Relaxed structures: HgS

In HgS, every S atom was replaced by Se or Te. Each began in the structure of HgS, and the atoms and the lattice relaxed within its symmetry.

HgS (P3121), unstable to distortion according to a learned potential, relaxed in PBEsol (Quantum ESPRESSO):
{"group": "P3_121", "cell": {"a": 3.868, "c": 9.497}, "sites": [["Hg", "3a", 0, 0.3533, "2/3"], ["S", "3b", 0, 0.2802, "1/6"]]}

HgS (P3121), unstable to distortion according to a learned potential, relaxed in PBE (SIESTA):
{"group": "P3_121", "cell": {"a": 3.901, "c": 9.574}, "sites": [["Hg", "3a", 0, 0.3428, "2/3"], ["S", "3b", 0, 0.3035, "1/6"]]}

HgSe (P3121), unstable to distortion according to a learned potential, relaxed in PBEsol (Quantum ESPRESSO):
{"group": "P3_121", "cell": {"a": 4.021, "c": 9.851}, "sites": [["Hg", "3a", 0, 0.3474, "2/3"], ["Se", "3b", 0, 0.2934, "1/6"]]}

HgSe (P3121), unstable to distortion according to a learned potential, relaxed in PBE (SIESTA):
{"group": "P3_121", "cell": {"a": 4.065, "c": 9.955}, "sites": [["Hg", "3a", 0, 0.3433, "2/3"], ["Se", "3b", 0, 0.3033, "1/6"]]}

HgTe (Fm-3m), unstable to distortion according to a learned potential, relaxed in PBEsol (Quantum ESPRESSO):
{"group": "Fm-3m", "cell": {"a": 6.009}, "sites": [["Hg", "4b", 0, 0, 0.5], ["Te", "4a", 0, 0, 0]]}

HgTe (started in Fm-3m), unstable to distortion according to a learned potential, relaxed in PBE (SIESTA):
{"group": "R-3m", "cell": {"a": 4.29, "c": 10.496}, "sites": [["Hg", "3b", 0, 0, 0.5], ["Te", "3a", 0, 0, 0]]}

HgSe (P3121), held on the lattice of HgS, relaxed in PBEsol (Quantum ESPRESSO):
{"group": "P3_121", "cell": {"a": 3.868, "c": 9.496}, "sites": [["Hg", "3a", 0, 0.3334, "2/3"], ["Se", "3b", 0, 0.3332, "1/6"]]}

HgSe (started in P3121), held on the lattice of HgS, relaxed in PBE (SIESTA):
{"group": "R-3m", "cell": {"a": 3.901, "c": 9.571}, "sites": [["Hg", "3b", 0, 0, 0.5], ["Se", "3a", 0, 0, 0]]}
